Relaxed structures: TiCo6Al5

One point defect at a time was put into TiCo6Al5: Co-on-Al antisite (site 1 of 3); Al vacancy (site 2 of 3); Co vacancy (next to 6 Al and 2 Ti). The perfect cell has 36 atoms. Its lattice was held, and the atoms relaxed.

A neutral Co-on-Al antisite (site 1 of 3) in TiCo6Al5 (Cmmm), 36-atom cell, spin-polarized, relaxed in r2SCAN:
{"group": "C2/m", "cell": {"a": 12.052, "b": 12.056, "c": 6.979, "beta": 125.15}, "sites": [["Al", "4g", 0, 0.332, 0], ["Al", "4h", 0, 0.1664, 0.5], ["Al", "4i", 0.1665, 0, 0.4987], ["Al", "8j", 0.1663, 0.1689, 0.9987], ["Al", "8j", 0.1671, 0.3337, 0.5006], ["Co", "2d", 0, 0.5, 0.5], ["Co", "4i", 0.0824, 0.5, 0.255], ["Co", "4i", 0.0826, 0, 0.7479], ["Co", "4i", 0.247, 0.5, 0.7485], ["Co", "8j", 0.082, 0.3358, 0.7459], ["Co", "8j", 0.0836, 0.1667, 0.2509], ["Co", "8j", 0.249, 0.1665, 0.7472], ["Ti", "2a", 0, 0, 0], ["Ti", "4i", 0.1673, 0.5, 0.0036]]}

A neutral Co-on-Al antisite (site 1 of 3) in TiCo6Al5 (Cmmm), 36-atom cell, spin-polarized, relaxed in PBEsol:
{"group": "C2/m", "cell": {"a": 12.041, "b": 12.034, "c": 6.971, "beta": 125.15}, "sites": [["Al", "4g", 0, 0.3324, 0], ["Al", "4h", 0, 0.1657, 0.5], ["Al", "4i", 0.1667, 0, 0.5015], ["Al", "8j", 0.165, 0.3357, 0.5001], ["Al", "8j", 0.1666, 0.1676, 0.9998], ["Co", "2d", 0, 0.5, 0.5], ["Co", "4i", 0.0836, 0, 0.7501], ["Co", "4i", 0.0846, 0.5, 0.2515], ["Co", "4i", 0.2498, 0.5, 0.7475], ["Co", "8j", 0.0824, 0.3331, 0.7473], ["Co", "8j", 0.0842, 0.167, 0.252], ["Co", "8j", 0.2499, 0.1669, 0.7491], ["Ti", "2a", 0, 0, 0], ["Ti", "4i", 0.1638, 0.5, 0.9916]]}

A neutral Al vacancy (site 2 of 3) in TiCo6Al5 (Cmmm), 36-atom cell, relaxed in r2SCAN:
35
Lattice="-4.0174 0 5.7063 6.0261 -6.0282 0 6.0261 6.0282 0" pbc="T T T"
Al 3.995 -3.975 0.003
Al 8.035 -4.014 0
Al 6.014 -2.024 0.004
Ti 3.965 -0.053 0.004
Ti 8.035 0.026 0
Co 6.026 -4.025 1.434
Co 8.039 -2.01 1.426
Co 2.008 -0.003 1.446
Co 6.019 0.006 1.432
Co 10.051 0.002 1.418
Co 4.019 2.01 1.424
Co 8.033 2.022 1.438
Co 6.031 4.016 1.429
Co 4.011 -2.011 1.45
Al 1.997 -2 2.833
Al 8.038 0.009 2.846
Al 4.012 -4.03 2.855
Al 6.026 -2.003 2.853
Al 0 -0.011 2.853
Al 4.014 0.009 2.861
Al 2.014 1.998 2.852
Al 6.026 2.011 2.853
Al 4.029 4.028 2.874
Co 2.007 -4.018 4.283
Co -0.005 -2.012 4.277
Co 4.013 -2.01 4.281
Co -2.008 -0.003 4.261
Co 2.001 0.002 4.288
Co 6.033 0.006 4.275
Co 0 2.003 4.272
Co 4.019 2.022 4.269
Co 2.015 4.017 4.256
Al 2.031 2.053 5.703
Al 0.012 4.004 5.702
Ti 2.061 5.975 5.702

A neutral Al vacancy (site 2 of 3) in TiCo6Al5 (Cmmm), 36-atom cell, relaxed in PBEsol:
35
Lattice="-4.0136 0 5.6998 6.0204 -6.0172 0 6.0204 6.0172 0" pbc="T T T"
Al 3.993 -3.976 0.004
Al 6.009 -2.014 0.005
Ti 3.963 -0.052 0.005
Ti 8.027 0.027 0
Al 2.007 2.004 0
Co 6.02 -4.017 1.432
Co 3.999 -2.007 1.444
Co 8.032 -2.006 1.424
Co 2.007 -0.011 1.439
Co 6.013 0.006 1.431
Co 10.042 0.002 1.417
Co 4.016 2.007 1.421
Co 8.026 2.027 1.429
Co 6.033 4.009 1.421
Al 1.993 -1.996 2.834
Al 6.02 -1.999 2.85
Al 0 -0.011 2.85
Al 8.031 0.012 2.84
Al 2.012 1.992 2.846
Al 6.02 2.008 2.85
Al 4.008 -4.025 2.854
Al 4.01 0.012 2.859
Al 4.028 4.021 2.866
Co 2.004 -4.01 4.279
Co -0.013 -2.008 4.279
Co 4.009 -2.006 4.276
Co -2.007 -0.011 4.261
Co 1.999 0.002 4.283
Co 6.028 0.006 4.268
Co 0.001 2 4.268
Co 4.015 2.027 4.271
Co 2.022 4.01 4.256
Al 2.027 2.041 5.696
Al 0.011 4.003 5.695
Ti 2.058 5.965 5.695

A neutral Co vacancy (next to 6 Al and 2 Ti) in TiCo6Al5 (Cmmm), 36-atom cell, relaxed in r2SCAN:
35
Lattice="-4.0174 0 5.7063 6.0261 -6.0282 0 6.0261 6.0282 0" pbc="T T T"
Al 2.012 -1.989 0.029
Al 6.018 -2.021 0.009
Ti 0.076 0 0.034
Ti 8.028 0 0.007
Al 2.012 1.989 0.029
Al 6.018 2.021 0.009
Ti 3.947 0 0.056
Co 6.002 -4.004 1.423
Co 4.04 -2.027 1.435
Co 8.035 -2.026 1.439
Co 10.056 0 1.416
Co 4.04 2.027 1.435
Co 8.035 2.026 1.439
Co 6.002 4.004 1.423
Co 6.017 0 1.47
Al 4.02 -4.024 2.841
Al 2.006 -1.903 2.791
Al 0.065 0 2.819
Al 3.954 0 2.839
Al 2.006 1.903 2.791
Al 4.02 4.024 2.841
Al 6.027 -2.008 2.861
Al 8.037 0 2.854
Al 6.027 2.008 2.861
Co -1.996 0 4.222
Co 2.023 -4 4.261
Co -0.002 -2.003 4.266
Co 4.006 -2.016 4.272
Co 6.031 0 4.279
Co -0.002 2.003 4.266
Co 4.006 2.016 4.272
Co 2.023 4 4.261
Co 1.986 0 4.371
Al 0.004 -4.004 5.696
Al 0.004 4.004 5.696

A neutral Co vacancy (next to 6 Al and 2 Ti) in TiCo6Al5 (Cmmm), 36-atom cell, relaxed in PBEsol:
35
Lattice="-4.0136 0 5.6998 6.0204 -6.0172 0 6.0204 6.0172 0" pbc="T T T"
Al 2.01 -1.972 0.031
Al 6.015 -2.013 0.009
Ti 0.062 0 0.025
Ti 8.022 0 0.008
Al 2.01 1.972 0.031
Al 6.015 2.013 0.009
Ti 3.954 0 0.05
Co 5.996 -3.996 1.421
Co 4.037 -2.024 1.434
Co 8.028 -2.027 1.436
Co 10.048 0 1.414
Co 4.037 2.024 1.434
Co 8.028 2.027 1.436
Co 5.996 3.996 1.421
Co 6.01 0 1.468
Al 4.016 -4.018 2.84
Al 2.004 -1.902 2.792
Al 0.065 0 2.812
Al 3.949 0 2.835
Al 8.03 0 2.848
Al 2.004 1.902 2.792
Al 4.016 4.018 2.84
Al 6.023 -2.003 2.86
Al 6.023 2.003 2.86
Co -1.994 0 4.219
Co 2.022 -3.993 4.259
Co -0.002 -1.997 4.263
Co 4.001 -2.013 4.267
Co 6.027 0 4.274
Co -0.002 1.997 4.263
Co 4.001 2.013 4.267
Co 2.022 3.993 4.259
Co 1.983 0 4.363
Al 0.002 -4.001 5.688
Al 0.002 4.001 5.688
